Relaxed structures: NbWS2Se2

In NbWS2Se2, one S atom in 12 (next to 2 Nb and 1 W) was replaced by P or Sb. All runs used one cell of 36 atoms, in which the atoms and the lattice relaxed.

NbWS2Se2 (Cm), relaxed in PBE+D3(BJ):
{"group": "Cm", "cell": {"a": 12.204, "b": 3.296, "c": 5.72, "beta": 98.97}, "sites": [["Nb", "2a", 0.005, 0.5, 0.4967], ["S", "2a", 0.1282, 0.5, 0.8812], ["S", "2a", 0.1316, 0, 0.3722], ["Se", "2a", 0.3606, 0.5, 0.2836], ["Se", "2a", 0.364, 0, 0.7915], ["W", "2a", 0.0045, 0, 0.0061]]}

P substituting for S (next to 2 Nb and 1 W) in NbWS2Se2 (Cm), 1 in 12, relaxed in PBE+D3(BJ):
36
Lattice="5.2864 4.9506 5.5766 -5.2864 4.9506 -5.5766 -6.8672 4.9506 5.7538" pbc="T T T"
P -4 4.951 -3.498
Nb -5.588 6.655 -2.77
Se -1.494 1.662 -1.151
Se -1.497 4.951 -1.155
Se -1.494 8.239 -1.151
Se -7.563 6.596 -1.065
S -4.427 6.605 -0.597
W 0.041 3.305 0.056
W -6.034 4.951 0.142
W 0.041 6.596 0.056
W -6.035 8.269 0.115
Se -1.946 3.307 1.633
Se -1.946 6.594 1.633
Se -1.876 9.901 1.638
Se -8.011 8.261 1.728
S 1.341 3.333 2.081
S 1.341 6.568 2.081
S -4.758 4.951 2.17
S -4.776 8.252 2.165
S -4.776 11.55 2.165
Nb -0.337 4.951 2.818
Nb -0.302 8.197 2.807
Nb -6.414 6.59 2.895
Nb -6.405 9.901 2.906
Se -2.302 4.951 4.507
Se -2.276 8.256 4.512
S 0.873 4.951 4.973
S -5.211 6.627 5.042
S 0.859 8.247 4.979
S -5.211 13.175 5.042
S -5.217 9.901 5.059
W -6.788 4.951 5.749
W -0.749 6.583 5.692
Se -2.724 6.591 7.305
Se -2.728 9.901 7.302
Nb -1.128 8.262 8.471

Sb substituting for S (next to 2 Nb and 1 W) in NbWS2Se2 (Cm), 1 in 12, relaxed in PBE+D3(BJ):
36
Lattice="5.402 4.9294 5.5819 -5.402 4.9294 -5.5819 -6.9788 4.9294 5.7222" pbc="T T T"
W -5.405 4.929 -5.516
Sb -3.533 4.929 -3.442
Nb -5.81 6.527 -2.779
Se -1.529 1.631 -1.16
Se -1.529 8.227 -1.16
Se -1.445 4.929 -1.109
Se -7.739 6.593 -1.09
S -4.547 6.575 -0.655
W -6.165 4.929 0.033
W 0.044 3.218 0.067
W 0.044 6.641 0.067
W -6.15 8.218 0.081
Se -1.959 3.277 1.631
Se -1.959 6.582 1.631
Se -2.01 9.859 1.62
Se -8.092 8.215 1.709
S 1.305 3.252 2.096
S -4.892 4.929 2.102
S 1.305 6.607 2.096
S -4.875 8.205 2.133
S -4.875 11.513 2.133
Nb -0.342 4.929 2.785
Nb -0.408 8.261 2.803
Nb -6.527 6.566 2.896
Nb -6.484 9.859 2.89
Se -2.296 4.929 4.483
Se -2.337 8.195 4.492
S 0.868 4.929 4.941
S 0.855 8.213 4.927
S -5.318 6.551 5.026
S -5.318 13.166 5.026
S -5.345 9.859 5.075
W -0.748 6.57 5.663
Se -2.69 6.573 7.291
Se -2.709 9.859 7.272
Nb -1.125 8.222 8.478
